Relaxed structures: CoNbO4

Films of CoNbO4 with (110) faces were cut to different thicknesses. Each has the bulk's composition, and bare surfaces. The in-plane lattice was held at the bulk's, and all atoms relaxed.

The (110) surface of CoNbO4 (C2/m), 3.6 Å film, relaxed in PBEsol (Quantum ESPRESSO):
12
Lattice="6.4145 -0.0007 0 -1.849 6.0569 0 0 0 15.5631" pbc="T T F"
O 0.741 1.085 6.258
O 4.673 2.06 6.908
Co 0.044 2.648 7.112
O 1.804 3.282 7.253
O -0.844 4.283 7.356
Nb 1.024 0.15 7.771
Nb 3.542 3.552 7.792
O 3.561 5.476 8.207
O 2.762 0.42 8.31
Co 4.521 1.054 8.451
O -0.107 1.642 8.656
O 3.825 2.617 9.306

The (110) surface of CoNbO4 (C2/m), 7.2 Å film, relaxed in PBEsol (Quantum ESPRESSO):
24
Lattice="6.4145 -0.0007 0 -1.849 6.0569 0 0 0 19.1505" pbc="T T F"
O 0.699 1.106 6.396
O 4.666 2.09 6.904
Co 0.022 2.677 7.082
O 1.794 3.323 7.147
O -0.837 4.316 7.259
Nb 3.511 3.641 7.612
Nb 1.096 0.083 7.853
O 3.496 5.517 7.982
O 2.843 0.438 8.202
Co 4.524 1.079 8.513
O -0.096 1.712 8.71
O 3.756 2.75 9.222
O -1.039 5.831 9.928
O 4.662 0.812 10.44
Co 0.042 1.446 10.638
O 1.723 2.087 10.949
O -0.779 3.065 11.168
Nb 3.47 2.441 11.297
Nb -0.794 4.94 11.539
O 3.554 4.266 11.892
O 0.923 5.258 12.003
Co 2.695 5.904 12.069
O -0.1 0.435 12.247
O 3.867 1.418 12.755

The (110) surface of CoNbO4 (C2/m), 10.8 Å film, relaxed in PBEsol (Quantum ESPRESSO):
36
Lattice="6.4145 -0.0007 0 -1.849 6.0569 0 0 0 22.738" pbc="T T F"
O 0.692 1.085 6.457
O 4.644 2.083 6.867
Co 0 2.667 7.075
O 1.769 3.319 7.125
O -0.852 4.312 7.258
Nb 3.493 3.655 7.543
Nb 1.077 0.06 7.927
O 3.457 5.505 7.974
O 2.826 0.426 8.245
Co 4.508 1.085 8.501
O -0.129 1.72 8.695
O 3.759 2.758 9.162
O -1.108 5.886 9.977
O 4.646 0.841 10.446
Co 0.013 1.486 10.624
O 1.706 2.116 10.915
O -0.767 3.082 11.133
Nb 3.436 2.505 11.159
O 3.484 4.323 11.605
Nb -0.719 4.899 11.579
O 1.011 5.288 11.823
Co 2.704 5.918 12.114
O -0.08 0.507 12.292
O 3.825 1.518 12.761
O -1.042 4.646 13.576
O 2.846 5.685 14.043
Co 0.058 0.263 14.237
O 1.74 0.922 14.493
Nb 3.489 1.288 14.811
O 5.674 1.899 14.764
Nb -0.776 3.749 15.195
O 3.569 3.093 15.48
O 0.948 4.085 15.613
Co 2.717 4.737 15.663
O 4.487 5.321 15.871
O 3.874 0.263 16.281
